Relaxed structures from a DFT study of Fe on Al's site in Al2O3 (R-3c)

They can include metastable forms and reference structures, such as a clean host or a free molecule. Learned potentials proposed many of the starting structures, and made any amorphous part.

A periodic cell (Al31FeO48, atomic moments summing to 2.9 μB), relaxed in r2SCAN:
80
Lattice="-4.7595 -8.2436 0 -9.5189 0 0 -4.7595 -2.7479 -8.6638" pbc="T T T"
Al -14.285 -8.242 -8.425
Al -9.525 -8.244 -8.422
Al -11.882 -4.119 -8.432
Al -7.154 -4.133 -8.434
O -13.38 -9.604 -7.582
O -8.571 -9.6 -7.591
O -15.929 -8.354 -7.582
O -11.172 -8.357 -7.583
O -13.545 -6.761 -7.587
O -8.788 -6.759 -7.583
O -10.975 -5.5 -7.586
O -6.213 -5.493 -7.585
O -13.515 -4.266 -7.583
O -8.799 -4.237 -7.586
O -11.167 -2.64 -7.578
O -6.51 -2.629 -7.61
Al -11.894 -6.871 -6.742
Al -7.135 -6.871 -6.743
Fe -4.784 -2.764 -6.733
Al -9.518 -2.747 -6.741
Al -11.906 -9.617 -6.271
Al -14.266 -5.504 -6.267
Al -9.515 -5.495 -6.26
Al -16.658 -9.627 -6.247
O -15 -9.73 -5.413
O -10.255 -9.718 -5.405
O -12.624 -8.133 -5.417
O -7.862 -8.129 -5.417
O -15.193 -6.871 -5.419
O -10.436 -6.868 -5.418
O -12.621 -5.608 -5.414
O -7.861 -5.604 -5.42
O -10.238 -4.014 -5.411
O -5.472 -4.032 -5.405
O -8.056 -2.747 -5.417
O -12.758 -2.724 -5.325
Al -14.274 -8.245 -4.575
Al -9.507 -8.232 -4.575
Al -11.88 -4.132 -4.558
Al -7.145 -4.118 -4.57
Al -11.898 -6.873 -4.094
Al -7.131 -6.869 -4.095
Al -9.517 -2.745 -4.09
Al -4.737 -2.746 -4.088
O -10.974 -8.246 -3.256
O -6.213 -8.244 -3.251
O -8.786 -6.976 -3.256
O -6.403 -5.384 -3.255
O -8.592 -4.122 -3.251
O -6.4 -2.863 -3.254
O -13.546 -6.983 -3.248
O -11.165 -5.391 -3.248
O -3.834 -4.128 -3.24
O -11.15 -2.866 -3.224
O -8.786 -1.262 -3.25
O -4.031 -1.256 -3.247
Al -9.515 -5.497 -2.41
Al -4.755 -5.5 -2.406
Al -7.137 -1.377 -2.414
Al -2.377 -1.374 -2.413
Al -14.276 -8.245 -1.921
Al -9.521 -8.246 -1.932
Al -11.898 -4.124 -1.92
Al -7.135 -4.123 -1.928
O -12.623 -8.358 -1.086
O -7.876 -8.358 -1.103
O -10.248 -6.762 -1.09
O -5.491 -6.761 -1.081
O -12.819 -5.499 -1.083
O -8.061 -5.495 -1.091
O -10.248 -4.238 -1.082
O -5.489 -4.237 -1.083
O -7.866 -2.639 -1.092
O -3.111 -2.639 -1.084
O -10.439 -1.371 -1.077
O -5.68 -1.378 -1.088
Al -7.155 -6.873 -0.254
Al -9.519 -2.753 -0.253
Al -11.894 -6.874 -0.244
Al -4.761 -2.753 -0.243

A periodic cell (Al31FeO48, atomic moments summing to 4.8 μB), relaxed in r2SCAN:
80
Lattice="-4.7595 -8.2436 0 -9.5189 0 0 -4.7595 -2.7479 -8.6638" pbc="T T T"
Al -14.276 -8.245 -8.421
Al -9.526 -8.222 -8.438
Al -11.871 -4.127 -8.438
Al -7.153 -4.143 -8.438
O -13.368 -9.611 -7.578
O -8.551 -9.544 -7.6
O -11.167 -8.36 -7.58
O -15.913 -8.347 -7.579
O -13.547 -6.775 -7.578
O -8.784 -6.752 -7.586
O -10.969 -5.504 -7.586
O -6.211 -5.494 -7.58
O -13.503 -4.31 -7.6
O -8.795 -4.235 -7.586
O -11.171 -2.636 -7.58
O -6.494 -2.639 -7.601
Fe -4.757 -2.75 -6.829
Al -11.896 -6.871 -6.74
Al -7.136 -6.871 -6.74
Al -9.517 -2.748 -6.74
Al -9.516 -5.497 -6.257
Al -16.646 -9.615 -6.248
Al -11.905 -9.612 -6.247
Al -14.277 -5.508 -6.247
O -14.998 -9.73 -5.412
O -10.286 -9.708 -5.366
O -12.629 -8.128 -5.411
O -7.868 -8.132 -5.415
O -15.201 -6.877 -5.411
O -10.439 -6.869 -5.416
O -12.623 -5.608 -5.414
O -7.867 -5.61 -5.416
O -5.485 -4.057 -5.367
O -10.244 -4.012 -5.416
O -8.06 -2.752 -5.415
O -12.779 -2.726 -5.367
Al -14.276 -8.245 -4.57
Al -9.517 -8.238 -4.567
Al -11.89 -4.127 -4.567
Al -7.143 -4.127 -4.567
Al -11.898 -6.87 -4.09
Al -7.137 -6.873 -4.091
Al -9.515 -2.749 -4.09
Al -4.757 -2.749 -4.112
O -8.789 -6.979 -3.252
O -11.165 -5.387 -3.252
O -8.597 -4.125 -3.252
O -10.98 -8.235 -3.237
O -6.214 -8.246 -3.248
O -13.549 -6.983 -3.247
O -6.414 -5.396 -3.237
O -3.832 -4.12 -3.247
O -11.156 -2.861 -3.236
O -6.407 -2.866 -3.247
O -8.787 -1.262 -3.247
O -4.032 -1.263 -3.247
Al -9.517 -5.497 -2.409
Al -4.755 -5.495 -2.415
Al -7.137 -1.379 -2.415
Al -2.38 -1.374 -2.416
Al -14.276 -8.245 -1.921
Al -9.519 -8.246 -1.931
Al -11.896 -4.121 -1.93
Al -7.135 -4.125 -1.931
O -12.627 -8.355 -1.073
O -7.871 -8.357 -1.096
O -10.241 -6.76 -1.086
O -5.487 -6.762 -1.074
O -12.817 -5.492 -1.095
O -8.061 -5.494 -1.086
O -10.247 -4.238 -1.086
O -5.486 -4.233 -1.085
O -7.862 -2.643 -1.096
O -3.107 -2.639 -1.085
O -10.436 -1.375 -1.074
O -5.677 -1.376 -1.085
Al -11.884 -6.858 -0.251
Al -7.154 -6.867 -0.251
Al -9.511 -2.765 -0.251
Al -4.757 -2.749 -0.244

A periodic cell (Al31FeO48, charge +2, atomic moments summing to 2.9 μB), relaxed in r2SCAN:
80
Lattice="-4.7595 -8.2436 0 -9.5189 0 0 -4.7595 -2.7479 -8.6638" pbc="T T T"
Al -9.552 -8.217 -8.452
Al -7.142 -4.168 -8.452
Al -11.854 -4.106 -8.451
Al -14.275 -8.246 -8.433
O -13.331 -9.632 -7.594
O -15.948 -8.367 -7.596
O -11.176 -8.371 -7.579
O -8.796 -6.768 -7.587
O -13.548 -6.732 -7.596
O -10.978 -5.486 -7.588
O -6.196 -5.497 -7.579
O -8.775 -4.237 -7.588
O -11.176 -2.62 -7.579
O -8.653 -9.647 -7.537
O -13.541 -4.172 -7.535
O -6.352 -2.67 -7.54
Al -11.889 -6.858 -6.743
Al -7.151 -6.871 -6.743
Al -9.509 -2.763 -6.743
Fe -4.755 -2.75 -6.681
Al -16.602 -9.597 -6.255
Al -11.94 -9.583 -6.253
Al -14.285 -5.551 -6.253
Al -9.517 -5.497 -6.26
O -10.26 -9.754 -5.407
O -14.986 -9.732 -5.417
O -12.634 -8.118 -5.417
O -7.872 -8.149 -5.431
O -15.207 -6.886 -5.418
O -10.441 -6.874 -5.422
O -12.635 -5.598 -5.43
O -7.863 -5.611 -5.422
O -10.248 -4.008 -5.422
O -5.46 -4.011 -5.408
O -12.832 -2.723 -5.411
O -8.043 -2.747 -5.432
Al -14.276 -8.245 -4.558
Al -9.494 -8.209 -4.56
Al -11.878 -4.16 -4.56
Al -7.18 -4.123 -4.559
Al -11.898 -6.882 -4.091
Al -7.126 -6.868 -4.091
Al -9.525 -2.742 -4.09
Al -4.759 -2.749 -3.994
O -10.965 -8.26 -3.27
O -8.774 -6.983 -3.25
O -6.401 -5.37 -3.27
O -11.184 -2.863 -3.27
O -6.214 -8.245 -3.246
O -13.547 -6.983 -3.246
O -11.175 -5.397 -3.25
O -8.602 -4.111 -3.25
O -3.835 -4.135 -3.249
O -6.418 -2.858 -3.247
O -8.789 -1.263 -3.247
O -4.018 -1.258 -3.249
Al -9.516 -5.498 -2.424
Al -4.764 -5.508 -2.415
Al -7.143 -1.366 -2.415
Al -2.365 -1.377 -2.415
Al -14.277 -8.245 -1.922
Al -9.499 -8.248 -1.922
Al -11.908 -4.137 -1.922
Al -7.144 -4.105 -1.922
O -7.842 -8.359 -1.063
O -12.625 -8.346 -1.071
O -10.221 -6.765 -1.094
O -5.496 -6.765 -1.072
O -12.831 -5.517 -1.064
O -8.066 -5.474 -1.094
O -10.262 -4.255 -1.094
O -5.492 -4.232 -1.092
O -7.878 -2.617 -1.063
O -3.107 -2.646 -1.093
O -10.429 -1.381 -1.071
O -5.672 -1.371 -1.093
Al -11.85 -6.873 -0.289
Al -7.156 -6.83 -0.288
Al -9.543 -2.789 -0.289
Al -4.758 -2.749 -0.246

A periodic cell (Al31FeO48, charge -5), relaxed in r2SCAN:
80
Lattice="-4.7595 -8.2436 0 -9.5189 0 0 -4.7595 -2.7479 -8.6638" pbc="T T T"
Al -7.196 -4.158 -8.495
Al -14.261 -8.182 -8.445
Al -9.519 -8.222 -8.43
Al -12.031 -4.091 -8.275
O -6.488 -5.663 -7.805
O -8.491 -9.465 -7.664
O -6.569 -2.646 -7.667
O -13.373 -9.577 -7.625
O -11.164 -8.362 -7.588
O -15.87 -8.321 -7.608
O -13.521 -6.756 -7.573
O -8.828 -6.748 -7.609
O -10.949 -5.575 -7.629
O -8.844 -4.218 -7.631
O -11.11 -2.558 -7.641
Fe -4.736 -3.461 -7.375
Al -7.155 -6.892 -6.775
Al -9.515 -2.697 -6.767
Al -11.9 -6.919 -6.685
O -12.695 -4.196 -6.646
Al -11.808 -9.677 -6.266
Al -16.736 -9.623 -6.289
Al -9.528 -5.5 -6.315
Al -14.17 -5.431 -6.222
O -14.99 -9.728 -5.459
O -7.909 -8.064 -5.494
O -15.204 -6.825 -5.467
O -10.252 -4.024 -5.458
O -8.059 -2.795 -5.483
O -12.617 -8.223 -5.43
O -10.407 -6.872 -5.435
O -7.883 -5.577 -5.446
O -10.308 -9.651 -5.323
O -12.603 -5.846 -5.272
O -5.5 -4.039 -5.322
O -12.701 -2.452 -5.11
Al -12.032 -4.104 -4.89
Al -9.522 -8.232 -4.582
Al -7.13 -4.113 -4.584
Al -14.277 -8.262 -4.435
Al -7.141 -6.853 -4.159
Al -4.767 -2.693 -4.237
Al -9.548 -2.755 -4.127
Al -11.91 -6.893 -4.019
O -6.336 -8.252 -3.428
O -8.743 -1.349 -3.353
O -13.561 -6.965 -3.307
O -8.79 -6.936 -3.289
O -8.591 -4.131 -3.288
O -3.852 -4.143 -3.329
O -10.969 -8.216 -3.238
O -11.14 -5.412 -3.237
O -6.431 -5.401 -3.242
O -11.127 -2.883 -3.245
O -6.42 -2.851 -3.244
O -4.09 -1.196 -3.227
Al -4.74 -5.564 -2.458
Al -2.379 -1.341 -2.543
Al -9.521 -5.475 -2.425
Al -7.202 -1.346 -2.407
Al -11.905 -4.089 -2.055
Al -7.135 -4.086 -1.951
Al -9.552 -8.251 -1.942
O -12.487 -8.204 -1.232
O -3.22 -2.632 -1.202
O -10.601 -1.415 -1.248
O -7.921 -8.311 -1.13
O -10.207 -6.723 -1.108
O -8.043 -5.466 -1.101
O -12.808 -5.448 -1.148
O -5.501 -4.255 -1.115
O -10.228 -4.226 -1.118
O -7.893 -2.628 -1.097
O -5.711 -1.367 -1.097
O -5.504 -6.752 -1.048
Al -14.195 -8.361 -0.796
Al -11.847 -6.786 -0.252
Al -4.812 -2.74 -0.293
Al -7.191 -6.869 -0.241
Al -9.626 -2.671 -0.155

A periodic cell (Al31FeO48, charge -4, atomic moments summing to 1 μB), relaxed in r2SCAN:
80
Lattice="-4.7595 -8.2436 0 -9.5189 0 0 -4.7595 -2.7479 -8.6638" pbc="T T T"
Al -7.241 -4.147 -8.526
Al -14.264 -8.173 -8.44
Al -9.507 -8.228 -8.427
Al -11.934 -4.107 -8.325
O -8.488 -9.5 -7.672
O -6.364 -5.527 -7.683
O -6.588 -2.648 -7.67
O -13.376 -9.563 -7.618
O -11.161 -8.36 -7.589
O -15.878 -8.293 -7.613
O -13.538 -6.705 -7.58
O -8.782 -6.745 -7.617
O -10.928 -5.589 -7.627
O -8.845 -4.223 -7.628
O -11.098 -2.554 -7.639
Fe -4.803 -3.408 -7.354
Al -7.13 -6.861 -6.76
O -12.747 -4.216 -6.757
Al -9.511 -2.695 -6.761
Al -11.896 -6.914 -6.69
Al -11.822 -9.666 -6.258
Al -16.729 -9.614 -6.284
Al -9.521 -5.503 -6.308
Al -14.181 -5.461 -6.208
O -14.995 -9.726 -5.457
O -7.908 -8.069 -5.493
O -15.2 -6.837 -5.455
O -10.262 -4.024 -5.467
O -8.063 -2.794 -5.478
O -12.622 -8.203 -5.432
O -10.408 -6.874 -5.435
O -7.885 -5.583 -5.438
O -10.315 -9.663 -5.325
O -12.601 -5.815 -5.286
O -5.506 -4.066 -5.334
O -12.716 -2.485 -5.148
Al -12.026 -4.105 -4.9
Al -9.524 -8.239 -4.587
Al -7.137 -4.118 -4.58
Al -14.278 -8.263 -4.429
Al -4.769 -2.704 -4.238
Al -7.147 -6.861 -4.149
Al -9.551 -2.757 -4.126
Al -11.908 -6.886 -4.028
O -6.331 -8.252 -3.416
O -13.55 -6.97 -3.299
O -8.795 -6.947 -3.283
O -8.598 -4.131 -3.279
O -3.857 -4.141 -3.325
O -11.138 -2.883 -3.252
O -8.749 -1.35 -3.345
O -10.978 -8.218 -3.229
O -11.142 -5.409 -3.238
O -6.437 -5.406 -3.239
O -6.423 -2.858 -3.245
O -4.089 -1.212 -3.228
Al -2.377 -1.344 -2.559
Al -4.744 -5.567 -2.46
Al -9.524 -5.482 -2.426
Al -7.203 -1.349 -2.426
Al -11.912 -4.1 -2.065
Al -7.13 -4.094 -1.954
Al -9.554 -8.251 -1.947
O -12.493 -8.259 -1.167
O -3.195 -2.646 -1.164
O -10.607 -1.424 -1.243
O -7.926 -8.317 -1.127
O -10.211 -6.721 -1.105
O -12.81 -5.461 -1.149
O -8.054 -5.454 -1.092
O -5.497 -4.259 -1.114
O -10.244 -4.212 -1.106
O -7.886 -2.621 -1.083
O -5.706 -1.38 -1.085
O -5.513 -6.752 -1.048
Al -14.225 -8.351 -0.82
Al -4.801 -2.764 -0.29
Al -7.2 -6.857 -0.24
Al -11.841 -6.787 -0.25
Al -9.602 -2.68 -0.228

A periodic cell (Al31FeO48, charge -4, atomic moments summing to 2.9 μB), relaxed in r2SCAN:
80
Lattice="-4.7595 -8.2436 0 -9.5189 0 0 -4.7595 -2.7479 -8.6638" pbc="T T T"
Al -7.223 -4.144 -8.494
Al -14.262 -8.167 -8.443
Al -9.516 -8.203 -8.449
Al -12.038 -4.11 -8.275
O -8.481 -9.458 -7.669
O -6.636 -2.635 -7.653
O -13.403 -9.557 -7.615
O -11.165 -8.356 -7.595
O -15.88 -8.287 -7.613
O -13.536 -6.699 -7.586
O -8.771 -6.731 -7.621
O -10.945 -5.577 -7.623
O -6.257 -5.483 -7.623
O -8.844 -4.225 -7.62
O -11.135 -2.569 -7.618
Fe -4.659 -3.009 -7.314
Al -7.119 -6.844 -6.76
Al -9.523 -2.703 -6.761
Al -11.904 -6.918 -6.679
O -12.831 -4.296 -6.683
Al -11.844 -9.674 -6.26
Al -16.689 -9.587 -6.266
Al -9.529 -5.506 -6.307
Al -14.21 -5.464 -6.201
O -7.901 -8.069 -5.489
O -10.278 -4.032 -5.463
O -8.082 -2.796 -5.47
O -14.994 -9.726 -5.447
O -10.303 -9.678 -5.359
O -12.625 -8.229 -5.424
O -15.203 -6.856 -5.443
O -10.404 -6.884 -5.442
O -7.883 -5.588 -5.447
O -5.524 -4.084 -5.35
O -12.61 -5.87 -5.256
O -12.718 -2.492 -5.184
Al -12.051 -4.14 -4.913
Al -9.523 -8.25 -4.595
Al -7.144 -4.121 -4.591
Al -14.274 -8.271 -4.421
Al -4.772 -2.72 -4.25
Al -7.146 -6.872 -4.144
Al -9.558 -2.766 -4.12
Al -11.907 -6.909 -4.007
O -6.329 -8.262 -3.403
O -10.961 -8.241 -3.251
O -13.556 -6.987 -3.283
O -8.795 -6.957 -3.285
O -8.602 -4.147 -3.291
O -3.854 -4.147 -3.335
O -6.414 -2.869 -3.272
O -8.758 -1.358 -3.319
O -11.143 -5.418 -3.232
O -6.435 -5.415 -3.241
O -11.145 -2.876 -3.243
O -4.084 -1.23 -3.24
Al -4.742 -5.572 -2.463
Al -2.389 -1.346 -2.539
Al -9.522 -5.491 -2.428
Al -7.181 -1.369 -2.42
Al -11.911 -4.099 -2.064
Al -9.552 -8.258 -1.95
Al -7.118 -4.119 -1.975
O -12.464 -8.217 -1.228
O -12.811 -5.456 -1.151
O -10.627 -1.424 -1.214
O -7.93 -8.324 -1.13
O -5.515 -6.753 -1.056
O -10.208 -6.722 -1.105
O -8.054 -5.462 -1.098
O -5.49 -4.254 -1.119
O -10.242 -4.208 -1.106
O -7.859 -2.665 -1.136
O -3.185 -2.656 -1.136
O -5.704 -1.377 -1.099
Al -14.196 -8.373 -0.913
Al -11.838 -6.79 -0.263
Al -9.554 -2.676 -0.281
Al -4.814 -2.742 -0.289
Al -7.206 -6.865 -0.24

A periodic cell (Al75FeO114, charge -1, atomic moments summing to 3.9 μB), relaxed in r2SCAN:
190
Lattice="7.1392 9.6176 4.3319 11.8987 -1.3739 -4.3319 -4.7595 10.9915 -4.3319" pbc="T T T"
O 7.936 7.973 -7.618
O 5.311 9.751 -7.626
O 8.147 11.121 -7.621
Fe 7.14 9.638 -6.845
Al 7.145 6.889 -6.26
Al 4.776 10.976 -6.256
Al 9.501 10.98 -6.248
O 8.794 4.224 -5.408
O 6.217 5.494 -5.416
O 10.981 5.492 -5.415
O 8.8 6.748 -5.407
O 4.024 6.756 -5.409
O 11.18 8.349 -5.408
O 1.645 8.354 -5.416
O 3.825 9.614 -5.409
O 1.641 10.881 -5.409
O 11.176 10.881 -5.416
O 4.026 12.481 -5.417
O 8.79 12.487 -5.408
O 6.216 13.75 -5.407
O 10.98 13.746 -5.41
O 8.79 15.006 -5.415
O 6.405 8.298 -5.343
O 8.672 9.64 -5.321
O 6.349 10.93 -5.32
Al 7.139 4.127 -4.575
Al 11.9 4.128 -4.571
Al 0.002 8.241 -4.571
Al 4.761 8.243 -4.565
Al 9.527 8.241 -4.559
Al 2.383 12.363 -4.576
Al 7.133 12.371 -4.558
Al 11.894 12.363 -4.575
Al 9.514 16.487 -4.571
Al 11.895 1.395 -4.098
Al 4.761 5.496 -4.093
Al 9.517 5.496 -4.093
Al -2.37 9.606 -4.088
Al 2.382 9.618 -4.093
Al 7.145 9.623 -4.144
Al 11.898 9.619 -4.092
Al 4.756 13.738 -4.092
Al 9.518 13.737 -4.092
Al 11.885 17.856 -4.093
O 12.629 2.879 -3.253
O 3.109 5.385 -3.251
O 0.737 6.976 -3.251
O -1.439 8.229 -3.252
O 12.82 8.243 -3.251
O 5.487 15.225 -3.251
O 8.053 16.484 -3.25
O 10.227 17.742 -3.253
O 8.01 0.034 -3.243
O 10.248 1.27 -3.249
O 7.865 2.868 -3.249
O 5.68 4.122 -3.25
O 10.439 4.125 -3.247
O 7.866 5.388 -3.246
O 12.628 5.392 -3.25
O 5.476 6.968 -3.226
O 10.251 6.976 -3.244
O 3.298 8.243 -3.246
O 8.068 8.246 -3.232
O 0.733 9.506 -3.247
O 5.489 9.499 -3.234
O 10.272 9.501 -3.217
O -1.648 11.102 -3.247
O 3.113 11.103 -3.248
O 7.864 11.111 -3.23
O 12.628 11.103 -3.249
O 0.928 12.364 -3.25
O 5.674 12.391 -3.217
O 10.438 12.362 -3.246
O -1.61 13.648 -3.243
O 3.106 13.629 -3.25
O 7.869 13.634 -3.245
O 12.62 13.622 -3.249
O 10.246 15.222 -3.248
O 15.004 15.166 -3.242
O 12.813 16.484 -3.249
Al 9.517 2.744 -2.403
Al 14.282 2.742 -2.408
Al 4.757 2.751 -2.404
Al -2.387 6.868 -2.408
Al 2.383 6.87 -2.406
Al 7.138 6.878 -2.408
Al 11.897 6.872 -2.405
Al -0.003 10.993 -2.404
Al 4.767 10.989 -2.409
Al 9.514 10.987 -2.407
Al 14.276 10.989 -2.404
Al 2.381 15.113 -2.404
Al 7.137 15.112 -2.405
Al 11.902 15.116 -2.405
Al 9.52 19.243 -2.41
Al 4.755 0.003 -1.924
Al 2.383 4.131 -1.933
Al 7.138 4.126 -1.927
Al 11.898 4.122 -1.926
Al 0.001 8.242 -1.928
Al 4.764 8.246 -1.924
Al 9.514 8.246 -1.922
Al 14.266 8.243 -1.934
Al 2.382 12.363 -1.927
Al 7.139 12.362 -1.921
Al 11.894 12.364 -1.926
Al 16.655 12.361 -1.926
Al 0.004 16.489 -1.924
Al 4.764 16.479 -1.932
Al 9.518 16.489 -1.928
O 4.03 1.491 -1.083
O 6.219 2.75 -1.083
O 1.464 2.769 -1.11
O -0.73 4.017 -1.084
O 4.035 4.018 -1.088
O 8.787 4.015 -1.084
O 1.651 5.613 -1.084
O 6.412 5.609 -1.079
O 11.17 5.607 -1.085
O 15.924 5.604 -1.084
O 3.837 6.872 -1.08
O 8.598 6.869 -1.078
O 13.35 6.867 -1.085
O 1.651 8.131 -1.085
O 6.41 8.13 -1.073
O 11.166 8.129 -1.078
O 15.903 8.129 -1.116
O 4.029 9.728 -1.08
O 8.791 9.731 -1.072
O 13.538 9.731 -1.09
O 1.462 10.99 -1.084
O 6.215 10.992 -1.073
O 10.973 10.994 -1.077
O 15.729 10.99 -1.084
O 4.029 12.251 -1.078
O 8.789 12.257 -1.077
O 13.545 12.258 -1.082
O 1.649 13.847 -1.083
O 11.167 13.849 -1.084
O 6.414 13.851 -1.077
O 3.84 15.104 -1.09
O 8.597 15.115 -1.085
O 1.654 16.372 -1.083
O 6.414 16.373 -1.084
O 4.044 17.955 -1.112
O 6.22 19.234 -1.082
Al 2.382 1.396 -0.239
Al 4.76 5.5 -0.239
Al 9.519 5.497 -0.242
Al 2.38 9.616 -0.244
Al 7.138 9.617 -0.236
Al 11.893 9.617 -0.239
Al 16.629 9.607 -0.239
Al 4.761 13.736 -0.24
Al 9.517 13.741 -0.243
Al 2.399 17.847 -0.235
Al 4.772 2.753 0.243
Al 2.381 6.869 0.24
Al 7.141 6.87 0.243
Al 11.898 6.872 0.24
Al 4.757 10.989 0.242
Al 9.516 10.995 0.244
Al 14.263 11.004 0.242
Al 2.376 15.097 0.242
Al 7.137 15.113 0.24
O 5.495 4.239 1.081
O 3.303 5.497 1.085
O 8.062 5.49 1.079
O 5.488 6.762 1.086
O 10.251 6.757 1.077
O 3.104 8.351 1.075
O 7.865 8.357 1.087
O 12.623 8.357 1.085
O 5.683 9.619 1.086
O 10.435 9.617 1.087
O 3.102 10.881 1.078
O 7.866 10.878 1.087
O 12.614 10.886 1.081
O 5.49 12.474 1.085
O 10.25 12.482 1.08
O 3.302 13.727 1.081
O 8.06 13.745 1.077
O 5.488 14.998 1.085
Al 4.753 8.249 1.927
Al 9.515 8.237 1.929
Al 7.144 12.367 1.925
Al 7.137 9.618 2.423
O 6.212 8.241 3.255
O 8.791 9.505 3.257
O 6.406 11.109 3.255

A periodic cell (Al75FeO114, charge +1, atomic moments summing to 1.9 μB), relaxed in r2SCAN:
190
Lattice="7.1392 9.6176 4.3319 11.8987 -1.3739 -4.3319 -4.7595 10.9915 -4.3319" pbc="T T T"
O 7.877 8.16 -7.565
O 5.488 9.71 -7.56
O 8.038 10.98 -7.557
Fe 7.142 9.622 -6.667
Al 7.141 6.844 -6.264
Al 4.732 11.004 -6.27
Al 9.545 11.004 -6.26
O 8.789 4.237 -5.42
O 6.219 5.497 -5.416
O 10.975 5.498 -5.414
O 4.034 6.763 -5.416
O 8.784 6.766 -5.419
O 1.654 8.355 -5.414
O 6.424 8.355 -5.406
O 11.166 8.356 -5.416
O 3.846 9.619 -5.42
O 8.6 9.632 -5.401
O 1.655 10.879 -5.419
O 6.397 10.865 -5.41
O 11.173 10.881 -5.416
O 4.03 12.476 -5.417
O 8.786 12.466 -5.42
O 6.221 13.732 -5.416
O 10.974 13.735 -5.42
O 8.79 14.998 -5.415
Al 7.141 4.12 -4.571
Al 11.9 4.125 -4.574
Al 0.004 8.24 -4.574
Al 4.728 8.246 -4.56
Al 9.534 8.217 -4.56
Al 2.378 12.366 -4.571
Al 7.156 12.39 -4.558
Al 11.902 12.368 -4.57
Al 9.515 16.486 -4.574
Al 11.879 1.386 -4.106
Al 4.76 5.494 -4.091
Al 9.518 5.486 -4.09
Al -2.355 9.625 -4.104
Al 2.373 9.624 -4.091
Al 11.902 9.619 -4.09
Al 4.758 13.74 -4.091
Al 9.528 13.742 -4.09
Al 11.894 17.841 -4.099
Al 7.143 9.615 -4.024
O 8.067 -0.01 -3.256
O 12.624 2.849 -3.251
O 5.683 4.123 -3.25
O 10.442 4.118 -3.251
O 5.494 6.991 -3.262
O -1.461 8.249 -3.25
O 0.727 9.507 -3.251
O 5.486 9.509 -3.251
O 10.239 9.505 -3.259
O 5.688 12.355 -3.262
O -1.667 13.622 -3.256
O 3.109 13.627 -3.25
O 10.251 15.226 -3.251
O 15.013 15.244 -3.256
O 10.252 17.749 -3.25
O 10.246 1.253 -3.246
O 7.871 2.857 -3.249
O 3.112 5.386 -3.25
O 7.87 5.383 -3.248
O 12.628 5.38 -3.248
O 0.728 6.982 -3.248
O 10.246 6.976 -3.249
O 3.299 8.248 -3.248
O 8.062 8.238 -3.248
O 12.819 8.244 -3.25
O -1.655 11.111 -3.248
O 3.108 11.103 -3.249
O 7.872 11.104 -3.25
O 12.628 11.104 -3.25
O 0.919 12.365 -3.249
O 10.443 12.367 -3.249
O 7.874 13.627 -3.249
O 12.63 13.632 -3.249
O 5.489 15.221 -3.25
O 8.063 16.487 -3.249
O 12.833 16.49 -3.245
Al 4.764 2.749 -2.409
Al 9.518 2.752 -2.406
Al 14.274 2.753 -2.409
Al -2.372 6.871 -2.409
Al 2.378 6.867 -2.406
Al 7.14 6.862 -2.4
Al 11.902 6.868 -2.407
Al 0.006 10.99 -2.405
Al 4.754 10.995 -2.401
Al 9.527 10.994 -2.401
Al 14.277 10.994 -2.409
Al 2.379 15.111 -2.409
Al 7.138 15.116 -2.407
Al 11.896 15.111 -2.405
Al 9.515 19.227 -2.409
Al 4.765 0 -1.933
Al 2.381 4.122 -1.924
Al 7.139 4.12 -1.923
Al 11.898 4.121 -1.927
Al 0.002 8.244 -1.927
Al 4.758 8.244 -1.916
Al 9.521 8.24 -1.915
Al 14.277 8.243 -1.924
Al 2.38 12.368 -1.923
Al 7.142 12.367 -1.915
Al 11.902 12.365 -1.923
Al 16.655 12.369 -1.931
Al -0.002 16.483 -1.931
Al 4.761 16.486 -1.924
Al 9.518 16.486 -1.927
O 4.039 1.483 -1.086
O 1.454 2.739 -1.073
O 6.219 2.747 -1.083
O -0.732 4.01 -1.084
O 4.03 4.007 -1.081
O 8.792 4.009 -1.084
O 1.65 5.606 -1.083
O 6.41 5.609 -1.085
O 11.171 5.606 -1.084
O 15.932 5.604 -1.082
O 3.838 6.87 -1.085
O 8.596 6.867 -1.081
O 13.358 6.868 -1.084
O 1.651 8.131 -1.084
O 6.411 8.132 -1.084
O 11.17 8.132 -1.085
O 15.936 8.131 -1.075
O 4.031 9.731 -1.082
O 8.79 9.729 -1.084
O 13.553 9.73 -1.082
O 1.458 10.991 -1.084
O 6.217 10.991 -1.085
O 10.976 10.99 -1.085
O 15.736 10.996 -1.085
O 4.034 12.254 -1.085
O 8.793 12.253 -1.081
O 13.55 12.256 -1.083
O 6.411 13.85 -1.085
O 1.651 13.85 -1.083
O 11.171 13.852 -1.084
O 3.836 15.116 -1.081
O 8.597 15.113 -1.084
O 1.647 16.373 -1.085
O 6.411 16.377 -1.083
O 4.028 17.981 -1.074
O 6.22 19.238 -1.084
Al 2.404 1.373 -0.267
Al 16.649 9.631 -0.261
Al 2.369 17.849 -0.267
Al 4.759 5.495 -0.243
Al 9.52 5.494 -0.24
Al 2.379 9.617 -0.24
Al 7.14 9.617 -0.24
Al 11.9 9.617 -0.244
Al 4.76 13.741 -0.243
Al 9.52 13.74 -0.24
Al 4.764 2.75 0.239
Al 2.38 6.87 0.241
Al 7.14 6.868 0.244
Al 11.898 6.868 0.241
Al 4.759 10.991 0.244
Al 9.52 10.992 0.244
Al 14.275 10.994 0.238
Al 2.381 15.112 0.238
Al 7.141 15.113 0.241
O 5.486 4.232 1.082
O 3.301 5.494 1.083
O 8.062 5.496 1.086
O 5.489 6.759 1.083
O 10.247 6.757 1.086
O 3.109 8.356 1.085
O 7.867 8.357 1.087
O 12.628 8.354 1.082
O 5.684 9.618 1.087
O 10.44 9.618 1.083
O 3.109 10.879 1.085
O 7.868 10.878 1.087
O 12.63 10.878 1.081
O 5.489 12.476 1.083
O 10.248 12.477 1.086
O 3.302 13.744 1.081
O 8.063 13.739 1.086
O 5.489 15.003 1.083
Al 4.759 8.243 1.92
Al 9.521 8.243 1.918
Al 7.139 12.366 1.918
Al 7.139 9.617 2.408
O 6.219 8.243 3.256
O 8.792 9.511 3.258
O 6.407 11.101 3.258
